Relaxed structures: GeSSe

In GeSSe, every Ge atom was replaced by Si or Sn. Each began in the structure of GeSSe, and the atoms and the lattice relaxed within its symmetry.

GeSSe (I212121), relaxed in LDA (GPAW) (doubtful: it relaxed to a cell whose proportions differ from the given one's by over 8%):
{"group": "I2_12_12_1", "cell": {"a": 5.394, "b": 5.551, "c": 9.484}, "sites": [["Ge", "4c", 0, 0.25, 0.3776], ["S", "4b", 0.25, 0.493, 0.5], ["Se", "4a", 0.2283, 0, 0.75]]}

GeSSe (I212121), relaxed in rSCAN (VASP):
{"group": "I2_12_12_1", "cell": {"a": 5.71, "b": 5.919, "c": 9.306}, "sites": [["Ge", "4c", 0, 0.25, 0.3774], ["S", "4b", 0.25, 0.4692, 0.5], ["Se", "4a", 0.2471, 0, 0.25]]}

SiSSe (I212121), relaxed in LDA (GPAW):
{"group": "I2_12_12_1", "cell": {"a": 5.434, "b": 5.603, "c": 8.888}, "sites": [["S", "4b", 0.25, 0.4744, 0.5], ["Se", "4a", 0.2477, 0, 0.75], ["Si", "4c", 0, 0.25, 0.3789]]}

SiSSe (I212121), relaxed in rSCAN (VASP):
{"group": "I2_12_12_1", "cell": {"a": 5.606, "b": 5.813, "c": 8.941}, "sites": [["S", "4b", 0.25, 0.4577, 0.5], ["Se", "4a", 0.2356, 0, 0.25], ["Si", "4c", 0, 0.25, 0.379]]}

SnSSe (I212121), relaxed in LDA (GPAW) (doubtful: it relaxed to a cell whose proportions differ from the given one's by over 8%):
{"group": "I2_12_12_1", "cell": {"a": 5.469, "b": 5.553, "c": 10.585}, "sites": [["S", "4b", 0.25, 0.4809, 0], ["Se", "4a", 0.2039, 0, 0.75], ["Sn", "4c", 0, 0.25, 0.3773]]}

SnSSe (I212121), relaxed in rSCAN (VASP):
{"group": "I2_12_12_1", "cell": {"a": 5.927, "b": 6.112, "c": 10.168}, "sites": [["S", "4b", 0.25, 0.4855, 0.5], ["Se", "4a", 0.2362, 0, 0.75], ["Sn", "4c", 0, 0.25, 0.3765]]}

SnSSe (I212121), held on the lattice of GeSSe, relaxed in r2SCAN (VASP):
{"group": "I2_12_12_1", "cell": {"a": 5.707, "b": 5.915, "c": 9.296}, "sites": [["S", "4b", 0.25, 0.4901, 0], ["Se", "4a", 0.2096, 0, 0.75], ["Sn", "4c", 0, 0.25, 0.3752]]}

SnSSe (I212121), held on the lattice of GeSSe, relaxed in PBEsol (VASP):
{"group": "I2_12_12_1", "cell": {"a": 5.585, "b": 5.796, "c": 9.319}, "sites": [["S", "4b", 0.25, 0.4793, 0], ["Se", "4a", 0.1961, 0, 0.75], ["Sn", "4c", 0, 0.25, 0.3749]]}

SnSSe (I212121), held on the lattice of GeSSe, relaxed in LDA (GPAW) (doubtful: it relaxed to a cell whose proportions differ from the given one's by over 8%):
{"group": "I2_12_12_1", "cell": {"a": 5.395, "b": 5.551, "c": 9.483}, "sites": [["S", "4b", 0.25, 0.4662, 0], ["Se", "4a", 0.1856, 0, 0.75], ["Sn", "4c", 0, 0.25, 0.3758]]}

SnSSe (I212121), held on the lattice of GeSSe, relaxed in rSCAN (VASP):
{"group": "I2_12_12_1", "cell": {"a": 5.711, "b": 5.92, "c": 9.305}, "sites": [["S", "4b", 0.25, 0.4908, 0], ["Se", "4a", 0.2101, 0, 0.75], ["Sn", "4c", 0, 0.25, 0.375]]}
